Relaxed structures: HfZr3O8

One point defect at a time was put into HfZr3O8: O vacancy (next to 1 Hf and 1 Zr); Zr vacancy (site 1 of 2). The perfect cell has 24 atoms. Its lattice was held, and the atoms relaxed.

A neutral O vacancy (next to 1 Hf and 1 Zr) in HfZr3O8 (I-42m), 24-atom cell, relaxed in PBEsol (VASP):
23
Lattice="-2.5301 2.5301 5.165 2.5301 -2.5301 5.165 5.0602 5.0602 0" pbc="T T T"
Hf 2.527 2.527 0.043
Zr 5.057 5.057 0.008
O 3.775 3.775 1.536
O 1.31 1.31 1.574
Zr 5.047 2.536 2.596
Zr 2.536 5.047 2.596
O 1.201 -1.166 3.641
O -1.166 1.201 3.641
O 3.735 1.273 3.628
O 1.273 3.735 3.628
O 3.776 3.776 4.155
Zr 2.445 2.445 5.093
Hf 5.042 5.042 5.167
O 1.297 -1.275 6.203
O -1.275 1.297 6.203
O 3.809 1.297 6.197
O 1.297 3.809 6.197
O 1.252 1.252 6.594
O 3.908 3.908 6.774
Zr 2.514 0.002 7.727
Zr 0.002 2.514 7.727
O 1.264 1.264 9.269
O 3.782 3.782 9.309
